Cubic Ru3OsSi4 from first principles

Ru3OsSi4 was built from OsSi (Pm-3m) by replacing 75% of the Os by Ru in an ordered pattern.

VASP relaxed the cell in PBEsol, with PBE PAW potentials (Si, Ru_pv, Os), a 450 eV cutoff, Gaussian smearing of 0.1 eV. A copy was also relaxed with the machine-learned potential PET-OMAD-S.

Computing times, on virtual CPUs of a shared server
Method | k-points | One run
PBEsol (VASP) | 9×9×9 | 2.5 min on 1 CPU
PET-OMAD-S | n/a | under 1 s on 1 CPU
One run is the wall time to compute the 8-atom cell from scratch, at fixed geometry with those k-points, plus any analysis of its bands, orbitals and charges, which differs between methods.

The thermal expansion is from quasi-harmonic theory to first order, for the perfect crystal. Against 85 measured crystals, PBEsol's mean coefficient was typically 8% off in insulators and 12% in metals, mostly too low, and one time in ten a quarter off or more. The phonons were computed in supercells, with k-meshes of their own and a smearing of 0.3 eV. The learned potential's expansion is only a rough guide: typically 10% off PBEsol's, and at times a third or more. A metal's electrons add a small part, which the learned potential leaves out. The heat capacity is that of harmonic phonons and any free electrons at the static lattice, with the work of expansion. Against 97 measured crystals, PBEsol's heat capacity was typically 1.5% off, and one time in ten 5% or more.

The crystal is cubic, Im-3m (No. 229), with a = 5.837 Å. Its sites are Si 8c (1/4, 1/4, 1/4); Ru 6b (0, 0, 1/2); Os 2a (0, 0, 0).

At 0 K, PBEsol finds no imaginary vibration at the zone centre.

Property | PBEsol | PET-OMAD-S
Formation energy (eV/atom) | −0.642 | n/a
Volume per atom (Å³) | 12.43 | 12.40
Mean linear thermal expansion coefficient at 300 K (10⁻⁶/K) | 7.59 | 9.37
Heat capacity at constant pressure at 300 K (J/(K·mol of atoms)) | 22.4 | 22.7

It has no band gap in PBEsol.